Crystal record: TiBiFe2O6 (R3)

This crystal was built from ScBiFe2O6 (R3; itself made from BiFeO3 by substitution) by replacing Sc by Ti.

Method
PBEsol: plane-wave DFT (VASP), gave the structure
MACE-MPA-0: machine-learned potential, relaxed for itself
r2SCAN+rVV10: meta-GGA DFT (VASP), at the PBEsol geometry

Computing times, on virtual CPUs of a shared server
Method | k-points | One run
PBEsol (VASP) | 7×7×7 | 2.9 min on 6 CPUs
r2SCAN+rVV10 (VASP) | 7×7×7 | 5.2 min on 6 CPUs
MACE-MPA-0 | n/a | under 1 s on 1 CPU
One run is the wall time to compute the 10-atom cell from scratch, at fixed geometry with those k-points, plus any analysis of its bands, orbitals and charges, which differs between methods.

PBEsol often misses the gap of magnetic compounds like this one. Bulk TiBiFe2O6 was computed with parallel spins. At its relaxed geometry under PBEsol, one antiparallel start ends about 150 meV per magnetic atom lower, so the moment, gap and stability given are not the ground state's.

Structure
data_TiBiFe2O6
_symmetry_space_group_name_H-M 'R3'
_symmetry_Int_Tables_number 146
_cell_length_a 5.295
_cell_length_b 5.295
_cell_length_c 14.186
_cell_angle_alpha 90
_cell_angle_beta 90
_cell_angle_gamma 120
loop_
_atom_site_label
_atom_site_fract_x
_atom_site_fract_y
_atom_site_fract_z
O1 0.3639 0.2808 0.2214
O2 0.0071 0.3335 0.0457
Ti1 0 0 0.9876
Fe1 0 0 0.7752
Fe2 0 0 0.2818
Bi1 0 0 0.5002

Stability
At 0 K, MACE-MPA-0 finds no imaginary vibration in a supercell of 80 atoms.

Properties
Formation energy (eV/atom): PBEsol gives −1.706
Spin moment per atom (μB): PBEsol gives 0.90, r2SCAN+rVV10 gives 0.90
Volume per atom (Å³): PBEsol gives 11.48, MACE-MPA-0 gives 12.20
Bulk modulus (GPa): MACE-MPA-0 gives 123

It has no band gap in PBEsol, and the states at the Fermi level are mainly Fe d.